Relaxed structures from a DFT study of Al on Mg's site in MgO (Fm-3m)

They can include metastable forms and reference structures, such as a clean host or a free molecule. Learned potentials proposed many of the starting structures, and made any amorphous part.

A periodic cell (AlMg38O39, charge +1), relaxed in r2SCAN:
78
Lattice="-6.306 4.204 6.306 -6.306 -6.306 4.204 6.306 4.204 6.306" pbc="T T T"
O 0.002 -0.003 1.971
O -2.098 -2.101 2.095
Mg -2.108 -0.003 2.105
Mg -4.196 -4.198 4.2
O -4.214 -2.11 4.202
Mg -2.103 -2.106 4.199
Mg -4.201 0 4.197
O -2.09 -0.005 4.193
Mg 0.001 -0.003 4.215
O -4.206 2.103 4.202
Mg -2.102 2.099 4.198
O 0.001 2.086 4.194
Mg 2.104 2.099 4.198
Mg -6.305 -4.201 6.31
O -4.206 -4.209 6.299
O -6.305 -2.115 6.293
Mg -4.201 -2.105 6.303
O -2.09 -2.102 6.308
Mg -6.305 -0.013 6.3
O -4.214 0.005 6.299
Mg -2.103 0 6.303
O 0.001 -0.01 6.314
Mg -4.195 2.092 6.301
O -2.108 2.11 6.302
Mg 0.001 2.1 6.304
O 2.111 2.111 6.302
O -6.304 2.225 6.3
O 0 4.202 6.302
O -8.415 -2.104 8.414
Mg -6.305 -2.106 8.403
O -4.196 -2.104 8.414
Mg -2.109 -2.103 8.396
Mg -8.409 0 8.403
O -6.305 0.004 8.389
Mg -4.201 -0.001 8.404
O -2.098 -0.004 8.406
Mg 0.001 0.007 8.398
Mg -6.305 2.091 8.409
O -4.206 2.103 8.401
Mg -2.103 2.099 8.404
O 0.001 2.095 8.418
Mg 2.104 2.099 8.404
Mg -4.196 4.201 8.411
O -2.108 4.202 8.393
Mg 0.001 4.205 8.404
O 2.111 4.202 8.393
O -10.637 -2.104 10.505
Mg -8.393 -2.104 10.505
Mg -4.219 -2.104 10.505
O -1.974 -2.104 10.505
O 0.001 -0.128 10.506
O -8.415 -0.012 10.505
Mg -6.305 -0.002 10.503
O -4.195 -0.012 10.506
Mg -2.108 0.005 10.506
O -6.305 2.108 10.494
Mg -4.2 2.098 10.505
O -2.09 2.093 10.508
Mg 0.001 2.116 10.507
O -4.214 4.199 10.499
Mg -2.103 4.203 10.503
O 0.001 4.215 10.514
O -2.098 6.307 10.508
Mg 0.001 6.299 10.496
Mg -8.409 -0.002 12.609
O -6.305 0.013 12.613
Mg -4.201 -0.001 12.609
O -2.098 -0.005 12.605
Mg -6.305 2.101 12.595
O -4.213 2.103 12.614
Mg -2.103 2.099 12.609
Mg -4.2 4.204 12.609
O -2.09 4.209 12.605
Mg -2.108 6.297 12.607
Mg -4.196 2.101 14.702
O -4.206 4.2 14.712
O -6.305 2.101 14.835
Al -6.306 2.101 16.812

A periodic cell (AlMg38O39, charge -1), relaxed in r2SCAN:
78
Lattice="-6.306 4.204 6.306 -6.306 -6.306 4.204 6.306 4.204 6.306" pbc="T T T"
Mg -2.032 -0.011 2.034
O -2.09 -2.107 2.094
O 0.054 -0.051 2.342
Mg -4.221 -4.175 4.185
O -4.164 -2.072 4.196
Mg -2.09 -2.091 4.207
Mg -4.173 -0.005 4.186
O -2.101 -0.003 4.224
O -4.18 2.085 4.183
Mg -2.074 2.079 4.185
O -0.002 2.114 4.217
Mg 2.079 2.097 4.204
Mg 0.009 -0.009 4.286
Mg -6.29 -4.271 6.237
Al -6.181 4.079 6.177
O 3.974 4.158 6.25
O -4.196 -4.214 6.293
O -6.306 -2.081 6.303
Mg -4.217 -2.105 6.294
O -2.101 -2.117 6.326
Mg -6.297 0.002 6.309
O -4.194 -0.007 6.307
Mg -2.098 -0.021 6.312
O 0.002 -0.022 6.341
O -6.251 2.108 6.252
Mg -4.151 2.053 6.297
O -2.09 2.089 6.305
Mg -0.004 2.1 6.302
O 2.068 2.069 6.306
O -4.212 4.156 6.252
O -8.391 -2.106 8.39
Mg -6.309 -2.107 8.382
O -4.241 -2.106 8.37
Mg -2.138 -2.118 8.427
Mg -8.395 0.006 8.399
O -6.306 0.019 8.406
Mg -4.206 -0.01 8.417
O -2.096 -0.012 8.398
Mg 0.014 0.028 8.429
Mg -6.293 2.127 8.436
O -4.19 2.089 8.403
Mg -2.095 2.098 8.416
O -0.003 2.136 8.371
Mg 2.105 2.12 8.399
Mg -4.226 4.193 8.435
O -2.118 4.203 8.398
Mg -0.006 4.201 8.395
O 2.089 4.205 8.412
Mg -8.406 -2.109 10.499
O -6.328 -2.092 10.498
Mg -4.278 -2.107 10.5
Mg -2.041 -0.062 10.492
O -8.42 -0.004 10.501
Mg -6.312 0.003 10.508
O -4.22 0.01 10.501
O 0.053 0.225 10.451
Mg -4.196 2.092 10.517
O -2.112 2.115 10.501
Mg 0.007 2.17 10.498
O -4.171 4.2 10.546
Mg -2.108 4.202 10.512
O 0.003 4.21 10.499
O -2.103 6.292 10.496
Mg 0.011 6.258 10.463
O -6.305 2.067 10.551
Mg -8.416 -0.007 12.603
O -6.307 -0.021 12.607
Mg -4.181 -0.023 12.585
O -2.081 -0.012 12.593
Mg -6.298 2.076 12.616
O -4.184 2.088 12.609
Mg -2.077 2.094 12.584
Mg -4.191 4.198 12.615
O -2.087 4.22 12.613
Mg -2.129 6.33 12.601
O -6.253 2.051 14.731
Mg -4.144 2.086 14.664
O -4.184 4.2 14.699

A periodic cell (AlMg79O80, charge +1), relaxed in r2SCAN:
160
Lattice="-4.204 8.408 8.408 -8.408 8.408 -4.204 -4.204 -8.408 8.408" pbc="T T T"
O -8.407 8.408 -2.233
O -4.204 4.204 -2.102
Mg -8.408 6.299 -2.094
O -6.311 6.311 -2.108
Al 0 0 0
O -4.193 2.089 0.001
Mg -2.11 2.109 0
Mg -8.408 4.204 0
O -6.306 4.203 -0.002
Mg -4.204 4.204 0
O -8.407 6.319 -0.011
Mg -6.303 6.304 0
O -10.494 8.408 -0.011
Mg -8.407 8.408 0.021
Mg -6.306 0 2.102
O -4.191 0 2.089
Mg -2.108 0 2.111
O -10.516 2.097 2.107
Mg -8.408 2.104 2.099
O -6.306 2.1 2.102
Mg -4.204 2.104 2.105
O -2.096 2.097 2.097
Mg -10.509 4.205 2.101
O -8.41 4.205 2.102
Mg -6.306 4.204 2.102
O -4.203 4.205 2.101
O -10.509 6.305 2.102
Mg -8.408 6.306 2.105
O -6.306 6.308 2.102
Mg -10.508 8.408 2.107
O -8.405 8.408 2.108
Mg -6.306 8.408 2.102
O -10.509 10.511 2.102
Mg -8.408 10.51 2.105
Mg -10.509 12.611 2.101
O -2.102 -4.204 4.204
Mg -6.303 -2.102 4.204
O -4.2 -2.102 4.204
Mg -2.102 -2.104 4.205
O -10.642 0 4.203
Mg -8.387 0 4.203
O -6.3 0 4.2
Mg -4.201 0 4.205
Mg -10.502 2.109 4.204
O -8.419 2.089 4.202
Mg -6.303 2.102 4.204
O -4.2 2.102 4.204
Mg -2.102 2.104 4.205
O -10.523 4.192 4.204
Mg -8.408 4.204 4.204
O -6.306 4.204 4.205
Mg -4.205 4.204 4.204
O -2.102 4.204 4.204
Mg -10.511 6.308 4.205
O -8.409 6.306 4.208
Mg -6.309 6.304 4.204
O -4.206 6.319 4.215
O -10.507 8.408 4.209
Mg -8.409 8.408 4.207
O -6.294 8.408 4.217
Mg -10.511 10.508 4.205
O -8.409 10.51 4.208
O -10.523 12.624 4.204
Mg -6.307 -4.203 6.304
O -4.204 -4.216 6.319
Mg -8.407 -2.104 6.306
O -6.306 -2.103 6.305
Mg -4.203 -2.1 6.306
Mg -10.501 0 6.312
O -8.418 0 6.29
Mg -6.301 0 6.304
O -4.199 0 6.303
Mg -12.612 2.109 6.314
O -10.515 2.097 6.3
Mg -8.407 2.104 6.306
O -6.306 2.103 6.305
Mg -4.203 2.1 6.306
O -12.613 4.192 6.293
Mg -10.509 4.205 6.308
O -8.408 4.204 6.306
Mg -6.308 4.203 6.304
O -4.204 4.216 6.319
Mg -12.613 6.308 6.305
O -10.51 6.305 6.307
Mg -8.409 6.304 6.306
O -6.301 6.311 6.312
Mg -4.205 6.299 6.298
O -12.618 8.408 6.309
Mg -10.515 8.408 6.308
O -8.398 8.408 6.322
Mg -6.315 8.408 6.3
Mg -12.613 10.508 6.305
O -10.51 10.511 6.307
Mg -8.409 10.512 6.306
O -12.613 12.624 6.293
Mg -10.509 12.611 6.308
O -4.204 -6.437 8.408
O -6.293 -4.216 8.407
Mg -4.204 -4.184 8.408
O -8.408 -2.102 8.404
Mg -6.306 -2.1 8.407
O -4.204 -2.099 8.408
O -10.523 0 8.395
Mg -8.407 0 8.404
O -6.309 0 8.402
Mg -4.204 0 8.408
O -12.611 2.089 8.397
Mg -10.507 2.104 8.408
O -8.408 2.102 8.404
Mg -6.306 2.1 8.407
O -4.204 2.1 8.408
Mg -12.612 4.204 8.408
O -10.511 4.205 8.406
Mg -8.408 4.204 8.408
O -6.293 4.216 8.407
Mg -4.204 4.184 8.408
O -12.616 6.306 8.407
Mg -10.513 6.306 8.408
O -8.397 6.319 8.409
Mg -6.314 6.299 8.408
O -4.204 6.437 8.408
Mg -12.616 8.408 8.407
O -10.517 8.408 8.412
Mg -8.429 8.408 8.409
O -6.175 8.408 8.409
O -12.616 10.51 8.407
Mg -10.513 10.51 8.408
Mg -6.308 -4.203 10.511
Mg -8.408 -2.102 10.507
O -6.307 -2.103 10.51
O -8.412 0 10.503
Mg -6.308 0 10.505
O -10.51 2.1 10.51
Mg -8.408 2.102 10.507
O -6.307 2.103 10.51
O -12.614 4.203 10.51
Mg -10.51 4.204 10.51
O -8.407 4.204 10.509
Mg -6.308 4.203 10.511
O -14.72 6.311 10.515
Mg -12.612 6.304 10.507
O -10.51 6.308 10.51
Mg -8.408 6.304 10.513
O -6.3 6.311 10.505
Mg -14.708 8.408 10.501
O -12.626 8.408 10.523
Mg -6.306 -2.104 12.611
Mg -8.409 0 12.591
O -6.322 0 12.622
Mg -10.513 2.104 12.612
O -8.41 2.089 12.623
Mg -6.306 2.104 12.611
Mg -12.612 4.204 12.612
O -10.51 4.205 12.613
Mg -8.409 4.204 12.612
Mg -14.706 6.299 12.612
O -12.623 6.319 12.61
O -10.505 2.097 14.72
Mg -8.408 2.11 14.706
O -8.409 0 14.845

A periodic cell (AlMg38O39, charge +1), relaxed in HSE06:
78
Lattice="-6.306 4.204 6.306 -6.306 -6.306 4.204 6.306 4.204 6.306" pbc="T T T"
O 0.002 -0.003 1.971
O -2.098 -2.101 2.095
Mg -2.108 -0.003 2.105
Mg -4.196 -4.198 4.2
O -4.214 -2.11 4.202
Mg -2.103 -2.106 4.199
Mg -4.201 0 4.197
O -2.09 -0.005 4.193
Mg 0.001 -0.003 4.215
O -4.206 2.103 4.202
Mg -2.102 2.099 4.198
O 0.001 2.086 4.194
Mg 2.104 2.099 4.198
Mg -6.305 -4.201 6.31
O -4.206 -4.209 6.299
O -6.305 -2.115 6.293
Mg -4.201 -2.105 6.303
O -2.09 -2.102 6.308
Mg -6.305 -0.013 6.3
O -4.214 0.005 6.299
Mg -2.103 0 6.303
O 0.001 -0.01 6.314
Mg -4.195 2.092 6.301
O -2.108 2.11 6.302
Mg 0.001 2.1 6.304
O 2.111 2.111 6.302
O -6.304 2.225 6.3
O 0 4.202 6.302
O -8.415 -2.104 8.414
Mg -6.305 -2.106 8.403
O -4.196 -2.104 8.414
Mg -2.109 -2.103 8.396
Mg -8.409 0 8.403
O -6.305 0.004 8.389
Mg -4.201 -0.001 8.404
O -2.098 -0.004 8.406
Mg 0.001 0.007 8.398
Mg -6.305 2.091 8.409
O -4.206 2.103 8.401
Mg -2.103 2.099 8.404
O 0.001 2.095 8.418
Mg 2.104 2.099 8.404
Mg -4.196 4.201 8.411
O -2.108 4.202 8.393
Mg 0.001 4.205 8.404
O 2.111 4.202 8.393
O -10.637 -2.104 10.505
Mg -8.393 -2.104 10.505
Mg -4.219 -2.104 10.505
O -1.974 -2.104 10.505
O 0.001 -0.128 10.506
O -8.415 -0.012 10.505
Mg -6.305 -0.002 10.503
O -4.195 -0.012 10.506
Mg -2.108 0.005 10.506
O -6.305 2.108 10.494
Mg -4.2 2.098 10.505
O -2.09 2.093 10.508
Mg 0.001 2.116 10.507
O -4.214 4.199 10.499
Mg -2.103 4.203 10.503
O 0.001 4.215 10.514
O -2.098 6.307 10.508
Mg 0.001 6.299 10.496
Mg -8.409 -0.002 12.609
O -6.305 0.013 12.613
Mg -4.201 -0.001 12.609
O -2.098 -0.005 12.605
Mg -6.305 2.101 12.595
O -4.213 2.103 12.614
Mg -2.103 2.099 12.609
Mg -4.2 4.204 12.609
O -2.09 4.209 12.605
Mg -2.108 6.297 12.607
Mg -4.196 2.101 14.702
O -4.206 4.2 14.712
O -6.305 2.101 14.835
Al -6.306 2.101 16.812

A periodic cell (AlMg38O39, net moment 1 μB), relaxed in HSE06:
78
Lattice="-6.306 4.204 6.306 -6.306 -6.306 4.204 6.306 4.204 6.306" pbc="T T T"
O 0.002 -0.003 1.971
O -2.098 -2.101 2.095
Mg -2.108 -0.003 2.105
Mg -4.196 -4.198 4.2
O -4.214 -2.11 4.202
Mg -2.103 -2.106 4.199
Mg -4.201 0 4.197
O -2.09 -0.005 4.193
Mg 0.001 -0.003 4.215
O -4.206 2.103 4.202
Mg -2.102 2.099 4.198
O 0.001 2.086 4.194
Mg 2.104 2.099 4.198
Mg -6.305 -4.201 6.31
O -4.206 -4.209 6.299
O -6.305 -2.115 6.293
Mg -4.201 -2.105 6.303
O -2.09 -2.102 6.308
Mg -6.305 -0.013 6.3
O -4.214 0.005 6.299
Mg -2.103 0 6.303
O 0.001 -0.01 6.314
Mg -4.195 2.092 6.301
O -2.108 2.11 6.302
Mg 0.001 2.1 6.304
O 2.111 2.111 6.302
O -6.304 2.225 6.3
O 0 4.202 6.302
O -8.415 -2.104 8.414
Mg -6.305 -2.106 8.403
O -4.196 -2.104 8.414
Mg -2.109 -2.103 8.396
Mg -8.409 0 8.403
O -6.305 0.004 8.389
Mg -4.201 -0.001 8.404
O -2.098 -0.004 8.406
Mg 0.001 0.007 8.398
Mg -6.305 2.091 8.409
O -4.206 2.103 8.401
Mg -2.103 2.099 8.404
O 0.001 2.095 8.418
Mg 2.104 2.099 8.404
Mg -4.196 4.201 8.411
O -2.108 4.202 8.393
Mg 0.001 4.205 8.404
O 2.111 4.202 8.393
O -10.637 -2.104 10.505
Mg -8.393 -2.104 10.505
Mg -4.219 -2.104 10.505
O -1.974 -2.104 10.505
O 0.001 -0.128 10.506
O -8.415 -0.012 10.505
Mg -6.305 -0.002 10.503
O -4.195 -0.012 10.506
Mg -2.108 0.005 10.506
O -6.305 2.108 10.494
Mg -4.2 2.098 10.505
O -2.09 2.093 10.508
Mg 0.001 2.116 10.507
O -4.214 4.199 10.499
Mg -2.103 4.203 10.503
O 0.001 4.215 10.514
O -2.098 6.307 10.508
Mg 0.001 6.299 10.496
Mg -8.409 -0.002 12.609
O -6.305 0.013 12.613
Mg -4.201 -0.001 12.609
O -2.098 -0.005 12.605
Mg -6.305 2.101 12.595
O -4.213 2.103 12.614
Mg -2.103 2.099 12.609
Mg -4.2 4.204 12.609
O -2.09 4.209 12.605
Mg -2.108 6.297 12.607
Mg -4.196 2.101 14.702
O -4.206 4.2 14.712
O -6.305 2.101 14.835
Al -6.306 2.101 16.812

A periodic cell (AlMg38O39, charge -1), relaxed in HSE06:
78
Lattice="-6.306 4.204 6.306 -6.306 -6.306 4.204 6.306 4.204 6.306" pbc="T T T"
Mg -2.019 -0.013 2.022
O -2.09 -2.11 2.092
O 0.058 -0.056 2.384
Mg -4.225 -4.173 4.188
O -4.162 -2.062 4.196
Mg -2.093 -2.089 4.2
Mg -4.166 0.002 4.183
O -2.098 -0.005 4.233
O -4.175 2.084 4.177
Mg -2.074 2.076 4.18
O -0.003 2.114 4.225
Mg 2.08 2.096 4.2
Mg 0.008 -0.008 4.301
Mg -6.291 -4.284 6.226
Al -6.18 4.079 6.181
O 3.933 4.149 6.243
O -4.188 4.151 6.249
O -4.195 -4.214 6.295
O -6.306 -2.079 6.303
Mg -4.216 -2.109 6.293
O -2.096 -2.117 6.32
Mg -6.298 -0.008 6.311
O -4.196 -0.009 6.305
Mg -2.099 -0.023 6.32
O 0.001 -0.026 6.342
O -6.248 2.088 6.25
Mg -4.152 2.054 6.293
O -2.089 2.09 6.303
Mg -0.007 2.097 6.306
O 2.061 2.066 6.303
O -8.392 -2.105 8.389
Mg -6.312 -2.113 8.376
O -4.249 -2.105 8.366
Mg -2.138 -2.118 8.429
Mg -8.397 0.009 8.399
O -6.306 0.015 8.405
Mg -4.203 -0.009 8.419
O -2.096 -0.01 8.398
Mg 0.014 0.028 8.435
Mg -6.292 2.13 8.438
O -4.188 2.085 8.403
Mg -2.098 2.097 8.418
O -0.003 2.147 8.368
Mg 2.109 2.12 8.399
Mg -4.23 4.19 8.438
O -2.114 4.202 8.396
Mg -0.006 4.206 8.394
O 2.084 4.203 8.412
O 0.058 0.272 10.447
Mg -8.397 -2.107 10.498
O -6.332 -2.09 10.496
Mg -4.293 -2.107 10.498
Mg -2.028 -0.075 10.494
O -8.417 -0.005 10.503
Mg -6.312 0.006 10.505
O -4.224 0.01 10.503
Mg -4.19 2.09 10.514
O -2.111 2.123 10.501
Mg 0.007 2.189 10.498
Mg -2.113 4.208 10.514
O 0.003 4.216 10.5
O -2.104 6.292 10.492
Mg 0.013 6.262 10.464
O -6.305 2.065 10.558
O -4.173 4.198 10.556
Mg -8.421 -0.007 12.603
O -6.307 -0.02 12.603
Mg -4.175 -0.025 12.584
O -2.084 -0.012 12.596
Mg -6.299 2.075 12.609
O -4.186 2.089 12.608
Mg -2.076 2.087 12.581
Mg -4.189 4.199 12.622
O -2.083 4.214 12.613
Mg -2.131 6.331 12.597
O -6.25 2.046 14.709
Mg -4.147 2.085 14.666
O -4.182 4.202 14.701

A periodic cell (AlMg38O39, charge +1), relaxed in DD-RSH-CAM:
78
Lattice="-6.306 4.204 6.306 -6.306 -6.306 4.204 6.306 4.204 6.306" pbc="T T T"
O 0.001 -0.002 1.955
O -2.097 -2.101 2.094
Mg -2.108 -0.003 2.104
Mg -4.197 -4.2 4.2
O -4.215 -2.112 4.202
Mg -2.103 -2.105 4.197
Mg -4.201 0 4.197
O -2.09 -0.004 4.191
Mg 0.001 -0.003 4.22
O -4.206 2.102 4.202
Mg -2.103 2.1 4.198
O 0.001 2.085 4.192
Mg 2.105 2.1 4.198
Mg -6.305 -4.202 6.308
O -4.206 -4.209 6.298
O -6.305 -2.119 6.292
Mg -4.202 -2.106 6.304
O -2.09 -2.101 6.31
Mg -6.305 -0.022 6.301
O -4.215 0.006 6.299
Mg -2.103 0 6.304
O 0.001 -0.011 6.317
Mg -4.197 2.094 6.301
O -2.111 2.111 6.301
Mg 0 2.101 6.304
O 2.111 2.111 6.301
O -6.306 2.239 6.301
O -8.416 -2.104 8.415
Mg -6.305 -2.105 8.403
O -4.194 -2.103 8.415
Mg -2.107 -2.103 8.398
Mg -8.409 0 8.404
O -6.305 0.007 8.389
Mg -4.202 0 8.403
O -2.098 -0.005 8.406
Mg 0.001 0.005 8.4
Mg -6.304 2.094 8.408
O -4.205 2.103 8.4
Mg -2.102 2.098 8.403
O 0.002 2.092 8.419
Mg 2.106 2.098 8.404
Mg -4.197 4.201 8.41
O -2.111 4.202 8.393
Mg 0.001 4.204 8.403
O 2.112 4.201 8.392
O -10.649 -2.104 10.506
Mg -8.386 -2.104 10.506
O -6.304 -2.103 10.505
Mg -4.222 -2.104 10.506
O -1.957 -2.104 10.506
O 0.001 -0.144 10.506
O -8.416 -0.013 10.506
Mg -6.305 -0.001 10.504
O -4.193 -0.013 10.505
Mg -2.107 0.005 10.506
O -6.306 2.11 10.49
Mg -4.202 2.098 10.503
O -2.09 2.093 10.508
Mg 0.001 2.12 10.507
O -4.215 4.2 10.498
Mg -2.103 4.205 10.504
O 0.001 4.217 10.515
O -2.098 6.307 10.509
Mg 0.001 6.3 10.499
Mg -8.409 -0.002 12.61
O -6.305 0.013 12.616
Mg -4.201 -0.002 12.609
O -2.098 -0.005 12.604
Mg -6.305 2.101 12.587
O -4.214 2.102 12.616
Mg -2.102 2.098 12.61
Mg -4.202 4.204 12.61
O -2.09 4.21 12.605
Mg -2.108 6.298 12.607
Al 0.003 8.405 12.607
Mg -4.196 2.1 14.703
O -4.206 4.199 14.713
O -6.305 2.1 14.849

A periodic cell (AlMg38O39, charge -1), relaxed in DD-RSH-CAM:
78
Lattice="-6.306 4.204 6.306 -6.306 -6.306 4.204 6.306 4.204 6.306" pbc="T T T"
Mg -2 -0.015 2.003
O -2.084 -2.102 2.088
O 0.071 -0.069 2.421
Mg -4.229 -4.157 4.179
O -4.15 -2.054 4.196
Mg -2.091 -2.082 4.208
Mg -4.159 -0.001 4.181
O -2.1 -0.004 4.243
O -4.165 2.077 4.173
Mg -2.064 2.07 4.178
O -0.004 2.119 4.232
Mg 2.069 2.096 4.203
Mg 0.007 -0.009 4.315
Al -6.146 4.047 6.147
Mg -6.289 -4.299 6.206
O -6.233 2.1 6.236
O -4.193 4.135 6.231
O 3.895 4.138 6.229
O -4.203 -4.218 6.287
O -6.308 -2.062 6.305
Mg -4.223 -2.103 6.293
O -2.101 -2.121 6.332
Mg -6.296 0.006 6.315
O -4.193 -0.004 6.311
Mg -2.099 -0.028 6.323
O 0 -0.031 6.348
Mg -4.139 2.043 6.291
O -2.091 2.086 6.308
Mg -0.012 2.1 6.307
O 2.049 2.058 6.307
O -8.391 -2.107 8.384
Mg -6.317 -2.111 8.371
O -4.262 -2.106 8.357
Mg -2.158 -2.125 8.434
Mg -8.394 0.013 8.397
O -6.309 0.025 8.408
Mg -4.208 -0.009 8.424
O -2.092 -0.017 8.402
Mg 0.019 0.043 8.435
O -4.188 2.087 8.405
Mg -2.097 2.101 8.424
Mg 2.106 2.13 8.398
O -0.006 2.157 8.36
O -2.123 4.206 8.397
Mg -0.01 4.206 8.393
O 2.078 4.205 8.415
Mg -6.287 2.135 8.458
Mg -4.235 4.187 8.453
O 0.072 0.308 10.43
Mg -8.403 -2.108 10.497
O -6.337 -2.085 10.496
Mg -4.308 -2.105 10.499
Mg -2.011 -0.091 10.488
O -8.424 -0.003 10.5
Mg -6.315 0.009 10.51
O -4.231 0.015 10.503
Mg -4.19 2.089 10.524
O -2.118 2.131 10.502
Mg 0.005 2.202 10.497
Mg -2.118 4.209 10.518
O 0 4.215 10.5
Mg 0.019 6.246 10.454
O -2.106 6.292 10.493
O -6.308 2.057 10.575
O -4.166 4.2 10.565
Mg -8.427 -0.007 12.602
O -6.312 -0.025 12.608
Mg -4.173 -0.032 12.579
O -2.076 -0.018 12.585
Mg -6.298 2.067 12.62
O -4.178 2.085 12.612
Mg -2.068 2.09 12.575
Mg -4.189 4.198 12.622
O -2.083 4.225 12.616
Mg -2.149 6.338 12.594
O -6.235 2.028 14.717
Mg -4.132 2.078 14.653
O -4.179 4.201 14.698

A periodic cell (AlMg38O39, net moment 1 μB), relaxed in DD-RSH-CAM:
78
Lattice="-6.306 4.204 6.306 -6.306 -6.306 4.204 6.306 4.204 6.306" pbc="T T T"
O 0.001 -0.002 1.957
O -2.098 -2.102 2.095
Mg -2.107 -0.003 2.103
Mg -4.197 -4.2 4.2
O -4.214 -2.112 4.201
Mg -2.102 -2.104 4.198
Mg -4.202 0 4.199
O -2.091 -0.003 4.192
Mg 0.001 -0.002 4.219
O -4.205 2.102 4.201
Mg -2.102 2.101 4.198
O 0.001 2.088 4.192
Mg 2.105 2.101 4.198
Mg -6.305 -4.202 6.307
O -4.206 -4.208 6.299
O -6.305 -2.119 6.292
Mg -4.203 -2.106 6.303
O -2.091 -2.102 6.309
Mg -6.305 -0.021 6.302
O -4.213 0.006 6.3
Mg -2.102 -0.001 6.304
O 0.001 -0.011 6.315
Mg -4.198 2.095 6.3
O -2.11 2.11 6.301
Mg 0 2.1 6.303
O 2.111 2.11 6.301
O -6.306 2.236 6.302
O -8.415 -2.104 8.414
Mg -6.305 -2.104 8.403
O -4.195 -2.103 8.414
Mg -2.107 -2.103 8.398
Mg -8.409 0 8.404
O -6.305 0.007 8.392
Mg -4.202 0 8.404
O -2.099 -0.004 8.406
Mg 0.001 0.004 8.4
Mg -6.304 2.095 8.408
O -4.204 2.102 8.401
Mg -2.102 2.099 8.403
O 0.002 2.092 8.416
Mg 2.105 2.098 8.404
Mg -4.198 4.201 8.409
O -2.11 4.202 8.394
Mg 0.001 4.203 8.404
O 2.111 4.201 8.394
O -10.647 -2.104 10.506
Mg -8.386 -2.104 10.506
O -6.304 -2.103 10.505
Mg -4.222 -2.104 10.506
O -1.96 -2.104 10.506
O 0.001 -0.142 10.505
O -8.415 -0.011 10.506
Mg -6.305 -0.001 10.505
O -4.194 -0.012 10.505
Mg -2.106 0.004 10.506
O -6.305 2.11 10.492
Mg -4.203 2.1 10.504
O -2.091 2.093 10.507
Mg 0.001 2.119 10.506
O -4.213 4.201 10.498
Mg -2.103 4.205 10.505
O 0.001 4.216 10.515
O -2.098 6.307 10.508
Mg 0.001 6.3 10.5
Mg -8.409 -0.002 12.609
O -6.305 0.01 12.616
Mg -4.201 -0.002 12.608
O -2.098 -0.005 12.605
Mg -6.305 2.1 12.588
O -4.213 2.101 12.615
Mg -2.102 2.098 12.608
Mg -4.202 4.203 12.61
O -2.091 4.21 12.606
Mg -2.107 6.299 12.607
Al 0.003 8.405 12.607
Mg -4.197 2.1 14.704
O -4.205 4.2 14.712
O -6.305 2.1 14.847
